Relaxed structures from a DFT study of B on Li's site in LiNbO3 (R3c)

They can include metastable forms and reference structures, such as a clean host or a free molecule. Learned potentials proposed many of the starting structures, and made any amorphous part.

A periodic cell (BLi15Nb16O48, charge +2), relaxed in r2SCAN:
80
Lattice="-5.1376 -8.8986 0 -10.2753 0 0 -5.1376 -2.9662 -9.2559" pbc="T T T"
Nb -18.027 -10.356 -8.505
Nb -12.828 -10.43 -8.506
Nb -15.365 -5.893 -8.503
Nb -10.273 -5.931 -8.542
O -14.503 -10.574 -7.662
O -12.132 -8.861 -7.708
O -17.306 -8.847 -7.661
O -14.419 -7.277 -7.661
O -9.272 -7.283 -7.675
O -11.949 -6.131 -7.68
O -6.812 -6.08 -7.722
O -9.606 -4.391 -7.672
O -11.876 -2.857 -7.711
O -9.356 -10.526 -7.535
O -14.701 -4.431 -7.533
O -6.759 -2.844 -7.531
Li -15.407 -8.897 -6.949
Li -10.276 -8.882 -6.925
Li -12.822 -4.454 -6.928
Li -7.717 -4.463 -6.924
Nb -12.838 -7.408 -6.247
Nb -7.712 -7.408 -6.247
Nb -10.276 -2.965 -6.248
Nb -5.137 -2.961 -6.191
O -16.119 -10.321 -5.406
O -13.834 -8.796 -5.411
O -16.295 -7.578 -5.401
O -10.965 -10.333 -5.265
O -8.705 -8.727 -5.327
O -11.16 -7.604 -5.339
O -13.483 -5.896 -5.322
O -8.38 -5.858 -5.346
O -11.282 -4.333 -5.345
O -6.116 -4.329 -5.264
O -8.643 -3.172 -5.317
O -13.747 -3.133 -5.254
Li -7.712 -10.326 -4.678
Li -15.365 -5.948 -4.681
Li -7.745 -1.505 -4.676
Li -10.269 -5.928 -4.587
Nb -15.409 -8.894 -3.994
Nb -10.332 -8.85 -3.922
Nb -7.708 -4.514 -3.922
Nb -12.765 -4.411 -3.925
O -6.814 -9.076 -3.101
O -14.723 -7.361 -3.095
O -9.288 -1.366 -3.101
O -11.979 -9.034 -2.966
O -9.623 -7.355 -3.013
O -6.741 -5.851 -2.956
O -11.828 -5.782 -3.012
O -9.367 -4.673 -3.019
O -4.214 -4.667 -2.991
O -12.101 -2.911 -2.955
O -7.065 -2.908 -2.99
O -4.124 -1.322 -2.993
Li -7.769 -7.437 -2.37
Li -12.827 -7.343 -2.368
Li -10.21 -3.014 -2.368
Li -5.132 -2.964 -2.345
Nb -5.064 -5.893 -1.685
Nb -7.72 -1.553 -1.681
Nb -2.631 -1.431 -1.684
Nb -10.276 -5.928 -1.549
B -15.417 -8.897 -0.689
O -14.011 -8.918 -0.716
O -8.365 -8.822 -0.725
O -5.825 -7.671 -0.716
O -11.331 -7.306 -0.734
O -8.565 -6.16 -0.724
O -13.735 -6.142 -0.718
O -5.798 -4.449 -0.72
O -10.937 -4.335 -0.731
O -8.737 -2.835 -0.736
O -3.533 -2.792 -0.73
O -6.102 -1.652 -0.713
O -10.997 -1.202 -0.712
Li -10.318 -8.881 -0.002
Li -7.698 -4.49 -0.005
Li -12.81 -4.413 -0.002

A periodic cell (BLi15Nb16O48), relaxed in r2SCAN:
80
Lattice="-5.1376 -8.8986 0 -10.2753 0 0 -5.1376 -2.9662 -9.2559" pbc="T T T"
Li -7.782 -7.431 -9.221
Li -12.818 -7.336 -9.241
Li -10.209 -3.013 -9.229
Nb -17.853 -10.421 -8.673
Nb -12.866 -10.272 -8.631
Nb -15.484 -6.022 -8.646
Nb -10.275 -5.919 -8.559
B -5.146 -2.997 -8.108
O -14.819 -4.229 -7.858
O -6.523 -2.879 -7.884
O -9.504 -10.766 -7.806
O -14.461 -10.588 -7.666
O -9.312 -7.302 -7.671
O -14.418 -7.241 -7.663
O -11.959 -6.095 -7.683
O -9.556 -4.395 -7.671
O -17.399 -8.89 -7.632
O -12.124 -8.824 -7.624
O -6.851 -6.133 -7.644
O -11.837 -2.887 -7.645
Li -7.68 -4.467 -6.951
Li -12.854 -4.448 -6.967
Li -15.429 -8.899 -6.884
Li -10.261 -8.903 -6.95
Nb -7.73 -7.413 -6.255
Nb -12.825 -7.397 -6.23
Nb -10.271 -2.988 -6.233
Nb -5.12 -2.937 -5.864
O -16.063 -10.329 -5.366
O -8.775 -8.802 -5.375
O -13.851 -8.741 -5.36
O -16.334 -7.628 -5.362
O -13.534 -5.815 -5.393
O -6.148 -4.432 -5.381
O -8.56 -3.147 -5.378
O -11.077 -10.259 -5.303
O -11.178 -7.539 -5.311
O -8.415 -5.883 -5.32
O -11.228 -4.348 -5.325
O -13.621 -3.09 -5.317
Li -12.913 -10.35 -4.577
Li -17.932 -10.324 -4.609
Li -15.408 -5.99 -4.617
Li -10.253 -5.93 -4.648
Nb -15.417 -8.889 -3.92
Nb -10.259 -8.87 -3.897
Nb -12.817 -4.472 -3.899
Nb -7.72 -4.458 -3.932
O -6.834 -9.096 -3.074
O -14.738 -7.33 -3.073
O -4.24 -4.603 -3.062
O -9.27 -1.356 -3.069
O -4.172 -1.38 -3.05
O -11.951 -9.041 -3.041
O -9.546 -7.354 -2.995
O -11.864 -5.862 -3.004
O -6.718 -5.799 -3.049
O -9.408 -4.609 -3.021
O -12.145 -2.933 -3.043
O -7.017 -2.899 -3.042
Li -12.886 -7.45 -2.35
Li -7.656 -7.428 -2.33
Li -5.148 -2.969 -2.253
Li -10.27 -2.909 -2.336
Nb -10.254 -5.91 -1.667
Nb -5.138 -5.921 -1.613
Nb -7.693 -1.492 -1.626
Nb -2.576 -1.483 -1.611
O -13.455 -8.818 -0.777
O -6.178 -7.237 -0.785
O -11.192 -1.748 -0.788
O -8.378 -8.847 -0.727
O -11.187 -7.305 -0.651
O -13.748 -6.122 -0.715
O -8.578 -6.072 -0.708
O -11.018 -4.427 -0.688
O -5.822 -4.369 -0.739
O -3.574 -2.857 -0.732
O -8.704 -2.829 -0.73
O -6.016 -1.659 -0.723

A periodic cell (BLi15Nb16O48, charge +1, atomic moments summing to 0.9 μB), relaxed in r2SCAN:
80
Lattice="-5.1376 -8.8986 0 -10.2753 0 0 -5.1376 -2.9662 -9.2559" pbc="T T T"
Li -17.951 -7.381 -9.252
Nb -10.27 -5.921 -8.556
Nb -18.018 -10.369 -8.531
Nb -12.828 -10.428 -8.505
Nb -15.349 -5.92 -8.546
O -14.507 -10.573 -7.664
O -12.127 -8.865 -7.702
O -14.41 -7.295 -7.658
O -9.274 -7.287 -7.689
O -11.946 -6.132 -7.677
O -6.826 -6.078 -7.71
O -9.601 -4.39 -7.667
O -11.879 -2.869 -7.713
O -17.318 -8.865 -7.65
O -9.358 -10.517 -7.539
O -14.726 -4.457 -7.495
O -6.766 -2.845 -7.529
Li -15.413 -8.902 -6.955
Li -10.267 -8.871 -6.93
Li -12.824 -4.465 -6.934
Li -7.716 -4.466 -6.921
Nb -7.689 -7.379 -6.286
Nb -12.846 -7.404 -6.249
Nb -10.276 -2.969 -6.246
Nb -5.108 -2.969 -6.228
O -16.119 -10.319 -5.407
O -13.826 -8.803 -5.404
O -16.286 -7.579 -5.401
O -10.961 -10.337 -5.265
O -8.709 -8.697 -5.319
O -11.163 -7.589 -5.348
O -13.49 -5.894 -5.321
O -8.395 -5.86 -5.34
O -11.281 -4.337 -5.344
O -8.65 -3.169 -5.316
O -13.728 -3.126 -5.256
O -6.119 -4.29 -5.226
Li -7.714 -10.303 -4.699
Li -15.368 -5.934 -4.69
Li -7.729 -1.517 -4.666
Li -10.264 -5.932 -4.576
Nb -15.402 -8.89 -3.995
Nb -10.315 -8.87 -3.976
Nb -7.69 -4.531 -3.936
Nb -12.771 -4.402 -3.916
O -6.806 -9.081 -3.098
O -14.712 -7.36 -3.093
O -9.292 -1.362 -3.097
O -11.975 -9.053 -2.983
O -9.642 -7.364 -2.983
O -6.73 -5.878 -2.959
O -11.846 -5.783 -3.017
O -9.385 -4.67 -2.999
O -4.22 -4.653 -2.989
O -7.097 -2.94 -2.951
O -4.115 -1.333 -2.994
O -12.086 -2.916 -2.945
Li -12.813 -7.355 -2.366
Li -7.779 -7.447 -2.372
Li -5.151 -2.955 -2.353
Li -10.188 -3.011 -2.342
Nb -5.07 -5.894 -1.687
Nb -7.692 -1.519 -1.706
Nb -2.64 -1.433 -1.688
Nb -10.251 -5.927 -1.585
B -15.424 -8.894 -0.682
O -14.023 -8.899 -0.701
O -8.368 -8.82 -0.724
O -5.837 -7.666 -0.711
O -11.346 -7.295 -0.726
O -8.556 -6.16 -0.718
O -13.742 -6.136 -0.722
O -5.807 -4.46 -0.713
O -10.95 -4.348 -0.709
O -8.762 -2.794 -0.697
O -3.527 -2.805 -0.721
O -6.074 -1.665 -0.713
O -11.005 -1.192 -0.711
Li -10.323 -8.876 -0.012
Li -7.706 -4.468 -0.012

A periodic cell (BLi15Nb16O48, charge +2), relaxed in r2SCAN:
80
Lattice="-5.1376 -8.8986 0 -10.2753 0 0 -5.1376 -2.9662 -9.2559" pbc="T T T"
Li -12.809 -7.442 -9.162
Li -10.215 -3.016 -9.222
Nb -17.715 -10.25 -8.634
Nb -15.528 -6.084 -8.634
B -14.377 -3.178 -8.58
Nb -12.808 -10.421 -8.495
Nb -10.275 -5.929 -8.518
O -9.352 -10.875 -7.856
O -14.703 -4.293 -7.859
O -14.523 -10.559 -7.647
O -17.246 -8.796 -7.602
O -12.172 -8.846 -7.627
O -14.441 -7.256 -7.635
O -9.248 -7.29 -7.646
O -11.95 -6.13 -7.638
O -6.804 -6.055 -7.584
O -9.612 -4.384 -7.642
O -11.859 -2.811 -7.637
O -6.76 -2.861 -7.527
Li -7.761 -4.465 -7.012
Li -10.31 -8.793 -6.854
Li -15.349 -8.899 -6.826
Li -12.755 -4.477 -6.835
Nb -12.855 -7.409 -6.206
Nb -7.73 -7.414 -6.161
Nb -10.273 -2.94 -6.206
Nb -5.224 -2.963 -6.123
O -8.733 -8.796 -5.353
O -13.535 -5.855 -5.351
O -13.776 -3.154 -5.369
O -16.092 -10.305 -5.316
O -10.982 -10.307 -5.309
O -13.868 -8.757 -5.324
O -16.338 -7.58 -5.288
O -11.184 -7.611 -5.313
O -8.442 -5.873 -5.284
O -6.108 -4.386 -5.284
O -11.284 -4.31 -5.347
O -8.604 -3.148 -5.3
Li -10.363 -5.925 -4.696
Li -12.915 -10.36 -4.638
Li -15.38 -5.963 -4.557
Li -2.575 -1.491 -4.594
Nb -15.428 -8.893 -3.866
Nb -7.726 -4.499 -3.93
Nb -12.863 -4.44 -3.902
Nb -10.31 -8.896 -3.849
O -12.199 -2.883 -3.057
O -11.972 -9.052 -2.953
O -6.835 -9.077 -3.011
O -9.57 -7.351 -2.999
O -14.737 -7.347 -3.002
O -11.846 -5.799 -3.038
O -6.744 -5.803 -2.99
O -4.244 -4.652 -3.005
O -9.397 -4.583 -2.968
O -7 -2.927 -3.019
O -9.271 -1.351 -3.004
O -4.18 -1.361 -3.012
Li -12.847 -7.356 -2.431
Li -10.355 -2.88 -2.362
Li -5.08 -3.008 -2.259
Li -7.671 -7.453 -2.232
Nb -10.193 -5.913 -1.682
Nb -7.679 -1.655 -1.652
Nb -5.163 -5.958 -1.56
Nb -2.568 -1.472 -1.584
O -11.259 -7.354 -0.763
O -11.184 -1.788 -0.768
O -8.374 -8.837 -0.68
O -6.213 -7.243 -0.705
O -13.746 -6.173 -0.653
O -8.655 -6.098 -0.659
O -11.045 -4.469 -0.655
O -5.803 -4.391 -0.694
O -8.696 -2.91 -0.714
O -3.596 -2.829 -0.71
O -6.063 -1.657 -0.68
O -13.664 -9.021 -0.494
Li -2.709 -4.434 -0.025

A periodic cell (BLi15Nb16O48, charge +1, atomic moments summing to 0.9 μB), relaxed in r2SCAN:
80
Lattice="-5.1376 -8.8986 0 -10.2753 0 0 -5.1376 -2.9662 -9.2559" pbc="T T T"
Li -12.824 -7.391 -9.241
Nb -17.713 -10.231 -8.685
Nb -15.49 -6.066 -8.727
Nb -10.275 -5.898 -8.56
B -14.392 -3.131 -8.604
Nb -12.815 -10.384 -8.546
O -9.365 -10.82 -7.885
O -14.733 -4.232 -7.876
O -14.532 -10.53 -7.687
O -12.167 -8.82 -7.671
O -9.271 -7.276 -7.697
O -14.428 -7.24 -7.681
O -11.952 -6.09 -7.681
O -9.602 -4.364 -7.669
O -11.857 -2.792 -7.676
O -17.243 -8.783 -7.643
O -6.82 -6.063 -7.638
O -6.781 -2.827 -7.57
Li -7.739 -4.439 -7.022
Li -15.358 -8.859 -6.876
Li -10.301 -8.788 -6.918
Li -12.747 -4.44 -6.869
Nb -12.87 -7.375 -6.259
Nb -7.705 -7.342 -6.247
Nb -5.228 -2.952 -6.173
Nb -10.269 -2.91 -6.247
O -16.099 -10.281 -5.356
O -11.002 -10.293 -5.366
O -13.873 -8.726 -5.368
O -8.747 -8.738 -5.387
O -11.202 -7.576 -5.36
O -13.542 -5.82 -5.398
O -11.286 -4.28 -5.389
O -13.779 -3.117 -5.403
O -16.332 -7.559 -5.331
O -8.455 -5.842 -5.337
O -6.113 -4.375 -5.347
O -8.602 -3.105 -5.337
Li -12.91 -10.31 -4.678
Li -7.721 -10.346 -4.665
Li -10.355 -5.901 -4.721
Li -15.388 -5.941 -4.593
Nb -7.719 -4.477 -3.978
Nb -15.436 -8.86 -3.91
Nb -10.271 -8.877 -3.942
Nb -12.864 -4.405 -3.942
O -6.843 -9.043 -3.055
O -11.863 -5.78 -3.09
O -12.185 -2.862 -3.094
O -4.177 -1.355 -3.07
O -9.287 -1.323 -3.051
O -11.977 -9.048 -3.026
O -14.726 -7.323 -3.042
O -9.589 -7.347 -3.034
O -6.729 -5.795 -3.045
O -9.411 -4.572 -3.032
O -4.248 -4.618 -3.048
O -7.024 -2.937 -2.994
Li -12.829 -7.347 -2.494
Li -10.306 -2.855 -2.419
Li -7.683 -7.413 -2.287
Li -5.098 -2.985 -2.292
Nb -10.192 -5.879 -1.742
Nb -7.65 -1.571 -1.718
Nb -5.162 -5.927 -1.603
Nb -2.582 -1.444 -1.627
O -11.283 -7.348 -0.81
O -3.604 -2.809 -0.753
O -11.214 -1.736 -0.795
O -8.39 -8.81 -0.726
O -6.208 -7.22 -0.746
O -13.749 -6.127 -0.69
O -8.649 -6.075 -0.707
O -11.054 -4.44 -0.711
O -5.812 -4.364 -0.737
O -8.729 -2.831 -0.742
O -6.051 -1.623 -0.712
O -13.681 -8.974 -0.516
Li -2.679 -4.388 -0.029
Li -5.092 -0.007 -0.009

A periodic cell (BLi37Nb38O114, charge +2), relaxed in r2SCAN:
190
Lattice="7.7065 10.3818 4.6279 12.8441 -1.4831 -4.6279 -5.1376 11.8649 -4.6279" pbc="T T T"
O 8.419 8.917 -7.581
O 6.079 10.496 -7.58
O 8.617 11.734 -7.58
Li 5.12 8.894 -6.915
Li 10.286 8.887 -6.915
Li 7.709 13.365 -6.915
Nb 10.284 5.914 -6.214
Nb 2.547 10.382 -6.214
Nb 7.705 10.381 -6.229
Nb 10.285 14.849 -6.214
O 9.279 4.555 -5.359
O 6.811 5.745 -5.361
O 11.964 5.712 -5.358
O 4.455 7.48 -5.377
O 1.531 9.029 -5.357
O 11.843 9.018 -5.377
O 1.873 11.933 -5.359
O 12.169 11.926 -5.361
O 4.137 13.474 -5.361
O 6.818 14.648 -5.378
O 11.965 14.658 -5.36
O 9.622 16.405 -5.357
O 12.165 2.914 -5.328
O 9.613 7.448 -5.336
O 6.707 9.024 -5.329
O 4.211 10.197 -5.336
O 9.38 10.196 -5.329
O -0.991 10.254 -5.328
O 7.029 11.925 -5.328
O 9.292 13.5 -5.336
O 11.943 17.978 -5.328
Li 10.273 2.937 -4.623
Li 2.565 7.438 -4.619
Li 7.714 7.416 -4.626
Li 12.825 7.403 -4.619
Li -0.026 11.881 -4.623
Li 5.132 11.857 -4.626
Li 10.269 11.872 -4.626
Li 7.725 16.305 -4.619
Li 12.87 16.328 -4.623
Nb 10.263 -0.056 -3.894
Nb 7.697 4.435 -3.913
Nb 12.864 4.445 -3.909
Nb -0.016 8.882 -3.909
Nb 5.142 8.888 -3.917
Nb 10.278 8.909 -3.917
Nb 7.693 13.347 -3.917
Nb 12.858 13.348 -3.913
Nb -2.614 13.385 -3.894
Nb 2.559 13.361 -3.913
Nb 10.267 17.818 -3.909
Nb 15.465 17.816 -3.894
O 10.977 1.516 -3.076
O 3.566 3.095 -3.056
O 8.703 3.072 -3.051
O 11.177 4.255 -3.055
O 0.663 10.439 -3.055
O 16.085 10.441 -3.056
O -1.609 11.982 -3.076
O 0.876 13.173 -3.051
O 13.536 14.901 -3.051
O 11.276 16.452 -3.055
O 3.464 17.61 -3.056
O 13.748 17.648 -3.075
O 8.609 -0.166 -3.034
O 5.807 1.533 -3.029
O 13.867 3.08 -3.049
O 6.027 4.247 -3.029
O 3.249 5.98 -3.032
O 8.389 5.978 -3.045
O 13.53 5.976 -3.031
O 0.977 7.54 -3.031
O 6.122 7.515 -3.045
O 11.295 7.54 -3.044
O -1.7 8.697 -3.049
O 3.449 8.694 -3.043
O 8.607 8.707 -3.047
O 13.745 8.724 -3.032
O 5.803 10.437 -3.047
O 10.979 10.444 -3.045
O 3.55 11.992 -3.045
O 8.705 12.001 -3.048
O 13.858 11.996 -3.029
O 6.014 13.186 -3.045
O 11.177 13.176 -3.045
O 16.317 13.163 -3.029
O -1.882 14.873 -3.034
O 3.231 14.903 -3.03
O 8.372 14.911 -3.043
O 6.122 16.442 -3.033
O 16.389 16.439 -3.034
O 0.992 16.45 -3.029
O 8.608 17.629 -3.031
O 10.948 19.369 -3.049
Li 7.705 10.382 -2.364
Li 7.692 1.492 -2.29
Li 0.011 5.946 -2.306
Li 5.148 5.914 -2.294
Li 10.285 5.932 -2.343
Li 15.395 5.936 -2.305
Li 2.562 10.372 -2.344
Li 12.852 10.4 -2.294
Li 0.014 14.838 -2.29
Li 5.115 14.83 -2.294
Li 10.269 14.841 -2.344
Li 15.41 14.815 -2.289
Li 7.712 19.263 -2.306
Nb 0.066 3.001 -1.701
Nb 17.917 7.456 -1.701
Nb 5.134 20.687 -1.701
Nb 5.108 2.947 -1.585
Nb 10.286 2.933 -1.637
Nb 2.577 7.414 -1.597
Nb 7.707 7.398 -1.623
Nb 12.839 7.423 -1.597
Nb 15.443 11.849 -1.585
Nb -0.035 11.87 -1.637
Nb 5.121 11.871 -1.623
Nb 10.288 11.875 -1.623
Nb 2.566 16.348 -1.585
Nb 7.7 16.306 -1.597
Nb 12.864 16.34 -1.636
O 4.062 1.563 -0.769
O 7.012 8.954 -0.78
O 9.288 10.495 -0.781
O 17.164 11.636 -0.769
O 6.816 11.696 -0.781
O 1.891 17.947 -0.769
O 1.688 2.755 -0.746
O 6.787 2.78 -0.72
O 4.452 4.495 -0.705
O 9.602 4.493 -0.733
O 1.563 6.036 -0.747
O 6.709 6.051 -0.721
O 11.865 6.055 -0.71
O 4.242 7.245 -0.705
O 9.385 7.225 -0.739
O 14.54 7.235 -0.747
O 1.879 8.942 -0.71
O 12.154 8.951 -0.705
O 17.319 8.985 -0.746
O 4.131 10.505 -0.739
O 14.431 10.507 -0.704
O 1.657 11.684 -0.733
O 11.954 11.684 -0.722
O 4.454 13.41 -0.721
O 9.6 13.415 -0.738
O 14.748 13.387 -0.72
O 6.72 14.949 -0.704
O 1.582 14.978 -0.72
O 11.857 14.968 -0.733
O 4.235 16.143 -0.705
O 9.372 16.148 -0.71
O 7.013 17.874 -0.747
O 4.109 19.407 -0.745
Li 5.147 8.928 -0.053
Li 10.244 8.894 -0.052
Li 7.724 13.324 -0.053
Li 7.689 4.437 0.007
Li 2.571 4.465 0.016
Li 15.397 8.894 0.016
Li 12.862 13.34 0.007
Li 2.564 13.368 0.006
Li 5.148 17.786 0.016
Nb 7.705 10.381 0.619
Nb 5.15 5.945 0.722
Nb 10.254 5.872 0.659
Nb 2.525 10.428 0.658
Nb 12.825 10.387 0.722
Nb 5.14 14.812 0.722
Nb 10.335 14.843 0.659
O 8.679 9.007 1.512
O 6.028 10.228 1.513
O 8.41 11.912 1.512
O 3.475 5.77 1.594
O 5.86 7.491 1.622
O 10.918 7.475 1.613
O 13.815 9.025 1.593
O 3.582 9.054 1.613
O 11.132 10.23 1.623
O 6.124 13.425 1.623
O 8.616 14.617 1.613
O 5.826 16.351 1.594
Li 7.741 7.386 2.244
Li 5.093 11.85 2.242
Li 10.283 11.91 2.242
O 6.981 9.175 3.88
B 7.706 10.382 3.903
O 9.114 10.357 3.881
O 7.023 11.613 3.881

A periodic cell (BLi15Nb16O48, charge +2), relaxed in r2SCAN:
80
Lattice="-5.1376 -8.8986 0 -10.2753 0 0 -5.1376 -2.9662 -9.2559" pbc="T T T"
Li -12.852 -7.434 -9.218
Li -7.728 -7.325 -9.246
Nb -17.705 -10.317 -8.605
Nb -12.841 -10.436 -8.515
Nb -15.435 -5.916 -8.519
Nb -10.285 -5.922 -8.537
O -9.444 -10.655 -7.97
O -14.518 -10.568 -7.66
O -12.148 -8.868 -7.701
O -14.42 -7.312 -7.688
O -9.28 -7.28 -7.664
O -11.967 -6.12 -7.68
O -6.844 -6.124 -7.654
O -9.609 -4.374 -7.67
O -17.265 -8.841 -7.614
O -14.739 -4.45 -7.579
O -6.773 -2.879 -7.572
O -11.864 -2.846 -7.644
Li -10.285 -8.895 -6.96
Li -12.85 -4.463 -6.96
Li -15.363 -8.861 -6.871
Li -7.746 -4.479 -6.938
Nb -12.855 -7.42 -6.263
Nb -7.738 -7.388 -6.198
Nb -10.244 -2.951 -6.203
Nb -5.162 -3.021 -6.225
O -16.096 -10.327 -5.354
O -10.936 -10.327 -5.392
O -13.863 -8.774 -5.371
O -8.72 -8.782 -5.382
O -11.187 -7.613 -5.371
O -13.514 -5.877 -5.353
O -11.248 -4.349 -5.35
O -13.735 -3.12 -5.391
O -16.327 -7.585 -5.344
O -8.392 -5.846 -5.301
O -8.595 -3.147 -5.303
O -6.105 -4.334 -5.248
Li -12.86 -10.35 -4.652
Li -15.367 -5.976 -4.68
Li -7.728 -10.359 -4.629
Li -10.289 -5.983 -4.64
Nb -12.769 -4.434 -3.989
Nb -15.425 -8.871 -3.919
Nb -10.315 -8.909 -3.935
Nb -7.692 -4.464 -3.882
O -6.831 -9.078 -3.055
O -9.624 -7.356 -3.075
O -14.731 -7.315 -3.08
O -12.173 -2.898 -3.066
O -11.995 -9.071 -3.021
O -11.842 -5.778 -3.033
O -9.382 -4.612 -2.988
O -4.234 -4.598 -3.035
O -7.068 -2.889 -2.957
O -9.312 -1.346 -3.032
O -4.169 -1.343 -3.046
O -6.748 -5.825 -2.943
Li -12.83 -7.358 -2.438
Li -7.761 -7.471 -2.347
Li -10.312 -2.938 -2.28
Li -5.132 -2.883 -2.3
Nb -5.029 -5.783 -1.712
Nb -10.195 -5.895 -1.641
Nb -7.771 -1.502 -1.632
Nb -2.555 -1.486 -1.632
O -11.257 -7.375 -0.769
O -8.537 -6.172 -0.76
O -3.65 -2.799 -0.758
O -13.862 -8.752 -0.654
O -8.312 -8.804 -0.742
O -13.702 -6.079 -0.731
O -10.956 -4.487 -0.675
O -5.836 -4.414 -0.712
O -8.733 -2.823 -0.72
O -11.216 -1.806 -0.739
O -6.143 -1.607 -0.681
O -5.767 -7.51 -0.614
B -14.934 -8.072 -0.027
Li -5.05 -0.066 -0.042

A periodic cell (BLi15Nb16O48, charge +2), relaxed in HSE06:
80
Lattice="-5.1376 -8.8986 0 -10.2753 0 0 -5.1376 -2.9662 -9.2559" pbc="T T T"
Nb -18.035 -10.351 -8.491
Nb -12.829 -10.444 -8.49
Nb -15.36 -5.887 -8.489
Nb -10.271 -5.928 -8.537
O -14.466 -10.612 -7.654
O -17.359 -8.862 -7.65
O -12.18 -8.889 -7.705
O -14.405 -7.226 -7.654
O -9.259 -7.222 -7.667
O -11.901 -6.173 -7.671
O -6.764 -6.11 -7.716
O -9.663 -4.411 -7.663
O -11.875 -2.801 -7.707
O -9.319 -10.556 -7.522
O -14.744 -4.45 -7.519
O -6.752 -2.8 -7.517
Li -15.406 -8.896 -6.974
Li -12.82 -4.452 -6.952
Li -10.277 -8.882 -6.948
Li -7.715 -4.464 -6.946
Nb -12.844 -7.406 -6.235
Nb -7.71 -7.411 -6.236
Nb -10.271 -2.961 -6.238
Nb -5.139 -2.961 -6.169
O -16.068 -10.336 -5.402
O -13.846 -8.744 -5.406
O -16.335 -7.613 -5.394
O -10.911 -10.349 -5.258
O -8.71 -8.676 -5.327
O -11.203 -7.646 -5.328
O -13.439 -5.917 -5.325
O -8.324 -5.873 -5.336
O -11.3 -4.275 -5.336
O -6.129 -4.275 -5.256
O -8.686 -3.201 -5.316
O -13.788 -3.17 -5.245
Li -12.882 -10.406 -4.709
Li -7.714 -10.324 -4.711
Li -15.364 -5.944 -4.713
Li -10.269 -5.926 -4.612
Nb -15.407 -8.892 -3.986
Nb -10.341 -8.848 -3.914
Nb -7.706 -4.521 -3.913
Nb -12.761 -4.407 -3.915
O -6.78 -9.105 -3.107
O -14.763 -7.377 -3.102
O -9.28 -1.323 -3.106
O -11.934 -9.074 -2.963
O -9.672 -7.373 -3.012
O -6.727 -5.796 -2.955
O -11.819 -5.731 -3.013
O -9.326 -4.704 -3.016
O -4.18 -4.708 -2.982
O -12.158 -2.929 -2.955
O -7.117 -2.921 -2.981
O -4.108 -1.271 -2.984
Li -7.768 -7.424 -2.395
Li -12.815 -7.349 -2.393
Li -10.222 -3.019 -2.392
Li -5.131 -2.963 -2.371
Nb -5.034 -5.896 -1.685
Nb -7.734 -1.575 -1.68
Nb -2.644 -1.406 -1.681
Nb -10.277 -5.929 -1.535
B -15.416 -8.897 -0.707
O -14.009 -8.932 -0.73
O -8.33 -8.829 -0.722
O -5.816 -7.663 -0.727
O -11.338 -7.251 -0.725
O -13.761 -6.169 -0.712
O -8.608 -6.192 -0.715
O -5.739 -4.483 -0.714
O -10.886 -4.357 -0.722
O -8.747 -2.799 -0.729
O -3.532 -2.725 -0.721
O -6.161 -1.685 -0.705
O -11.01 -1.2 -0.723
Li -10.336 -8.876 -0.014
Li -7.69 -4.507 -0.018
Li -12.796 -4.399 -0.015

A periodic cell (BLi15Nb16O48, charge +1, net moment 1 μB), relaxed in HSE06:
80
Lattice="-5.1376 -8.8986 0 -10.2753 0 0 -5.1376 -2.9662 -9.2559" pbc="T T T"
Nb -18.05 -10.365 -8.508
Nb -12.828 -10.436 -8.495
Nb -15.305 -5.905 -8.506
Nb -10.284 -5.922 -8.545
O -14.471 -10.612 -7.655
O -17.361 -8.881 -7.668
O -12.175 -8.895 -7.697
O -9.269 -7.224 -7.689
O -11.909 -6.166 -7.668
O -6.776 -6.132 -7.734
O -9.661 -4.414 -7.655
O -11.88 -2.809 -7.71
O -14.398 -7.259 -7.628
O -9.322 -10.556 -7.513
O -14.745 -4.463 -7.496
O -6.756 -2.802 -7.526
Li -15.42 -8.902 -6.968
Li -7.702 -4.486 -6.955
Li -10.256 -8.875 -6.948
Li -12.817 -4.451 -6.944
Nb -7.688 -7.377 -6.268
Nb -12.845 -7.411 -6.232
Nb -10.261 -2.96 -6.239
Nb -5.135 -2.971 -6.177
O -16.065 -10.336 -5.401
O -13.829 -8.753 -5.387
O -8.699 -8.671 -5.362
O -16.322 -7.62 -5.398
O -11.185 -7.633 -5.351
O -8.324 -5.878 -5.355
O -10.903 -10.358 -5.276
O -13.439 -5.923 -5.32
O -11.298 -4.273 -5.338
O -6.133 -4.281 -5.261
O -8.684 -3.196 -5.312
O -13.783 -3.173 -5.243
Li -7.718 -10.303 -4.733
Li -15.37 -5.949 -4.715
Li -7.713 -1.506 -4.664
Li -10.241 -5.919 -4.612
Nb -15.401 -8.896 -3.979
Nb -10.314 -8.84 -3.951
Nb -7.69 -4.49 -3.889
Nb -12.754 -4.398 -3.909
O -6.775 -9.1 -3.11
O -14.756 -7.38 -3.093
O -9.276 -1.321 -3.093
O -11.903 -9.081 -3.032
O -9.65 -7.369 -3.019
O -6.717 -5.816 -2.964
O -11.831 -5.745 -3.024
O -9.338 -4.717 -3.02
O -4.181 -4.69 -2.985
O -7.107 -2.972 -2.974
O -4.089 -1.272 -3
O -12.139 -2.938 -2.943
Li -12.804 -7.376 -2.402
Li -7.762 -7.42 -2.404
Li -5.148 -2.934 -2.372
Li -10.177 -3.028 -2.339
Nb -5.044 -5.881 -1.692
Nb -7.719 -1.494 -1.668
Nb -2.646 -1.404 -1.675
Nb -10.283 -5.945 -1.551
O -11.355 -7.282 -0.751
B -15.45 -8.867 -0.677
O -14.06 -8.88 -0.665
O -8.356 -8.83 -0.722
O -5.863 -7.632 -0.715
O -13.774 -6.154 -0.713
O -8.617 -6.192 -0.708
O -5.758 -4.483 -0.713
O -10.914 -4.407 -0.714
O -8.839 -2.812 -0.687
O -3.528 -2.73 -0.723
O -6.128 -1.696 -0.703
O -11.048 -1.167 -0.72
Li -7.727 -4.464 -0.06
Li -10.347 -8.888 -0.021
Li -12.796 -4.396 0.001
